Relaxed structures: Al5P3Sb2

One point defect at a time was put into Al5P3Sb2: P vacancy (site 1 of 3); Sb vacancy (site 1 of 2); Al-on-Sb antisite (site 2 of 2). The perfect cell has 40 atoms. Its lattice was held, and the atoms relaxed.

A neutral P vacancy (site 1 of 3) in Al5P3Sb2 (R3m), 40-atom cell, relaxed in PBE (VASP):
{"group": "R3m", "cell": {"a": 8.18, "c": 50.379}, "sites": [["Al", "3a", 0, 0, 0.0011], ["Al", "3a", 0, 0, 0.1949], ["Al", "3a", 0, 0, 0.3707], ["Al", "3a", 0, 0, 0.6089], ["Al", "3a", 0, 0, 0.8025], ["Al", "9b", 0.0028, 0.5014, 0.1972], ["Al", "9b", 0.0039, 0.5019, 0.0043], ["Al", "9b", 0.168, 0.3361, 0.9402], ["Al", "9b", 0.1698, 0.3395, 0.1336], ["Al", "9b", 0.1709, 0.3418, 0.7289], ["P", "3a", 0, 0, 0.1469], ["P", "3a", 0, 0, 0.9532], ["P", "9b", 0.0013, 0.5007, 0.1498], ["P", "9b", 0.0042, 0.5021, 0.9557], ["P", "9b", 0.1676, 0.3352, 0.6819], ["Sb", "3a", 0, 0, 0.5543], ["Sb", "3a", 0, 0, 0.7494], ["Sb", "9b", 0.1684, 0.3367, 0.8859], ["Sb", "9b", 0.1855, 0.371, 0.0794]]}

A neutral Sb vacancy (site 1 of 2) in Al5P3Sb2 (R3m), 40-atom cell, spin-polarized, relaxed in PBE (VASP):
{"group": "R3m", "cell": {"a": 8.18, "c": 50.379}, "sites": [["Al", "3a", 0, 0, 0.002], ["Al", "3a", 0, 0, 0.1968], ["Al", "3a", 0, 0, 0.3953], ["Al", "3a", 0, 0, 0.6051], ["Al", "3a", 0, 0, 0.8139], ["Al", "9b", 0.0002, 0.5001, 0.1966], ["Al", "9b", 0.0016, 0.5008, 0.6052], ["Al", "9b", 0.0047, 0.5024, 0.8003], ["Al", "9b", 0.0605, 0.5303, 0.3954], ["Al", "9b", 0.1669, 0.3338, 0.3331], ["P", "3a", 0, 0, 0.1494], ["P", "3a", 0, 0, 0.3475], ["P", "3a", 0, 0, 0.9537], ["P", "9b", 0.0002, 0.5001, 0.9521], ["P", "9b", 0.0047, 0.5023, 0.1489], ["P", "9b", 0.005, 0.5025, 0.348], ["Sb", "3a", 0, 0, 0.5516], ["Sb", "9b", 0.0005, 0.5003, 0.5516], ["Sb", "9b", 0.0102, 0.5051, 0.7473]]}

A neutral Al-on-Sb antisite (site 2 of 2) in Al5P3Sb2 (R3m), 40-atom cell, spin-polarized, relaxed in PBE (VASP):
{"group": "R3m", "cell": {"a": 8.18, "c": 50.379}, "sites": [["Al", "3a", 0, 0, 0.1977], ["Al", "3a", 0, 0, 0.395], ["Al", "3a", 0, 0, 0.5553], ["Al", "3a", 0, 0, 0.6053], ["Al", "3a", 0, 0, 0.8023], ["Al", "3a", 0, 0, 0.9996], ["Al", "9b", 0.001, 0.5005, 0.8025], ["Al", "9b", 0.0021, 0.5011, 0], ["Al", "9b", 0.0194, 0.5097, 0.1962], ["Al", "9b", 0.1667, 0.3334, 0.7274], ["Al", "9b", 0.1675, 0.335, 0.9387], ["P", "3a", 0, 0, 0.1502], ["P", "3a", 0, 0, 0.3481], ["P", "3a", 0, 0, 0.9523], ["P", "9b", 0.0015, 0.5008, 0.953], ["P", "9b", 0.1668, 0.3335, 0.6804], ["P", "9b", 0.1669, 0.3338, 0.4824], ["Sb", "3a", 0, 0, 0.7491], ["Sb", "9b", 0.0017, 0.5009, 0.7494], ["Sb", "9b", 0.0048, 0.5024, 0.5517]]}
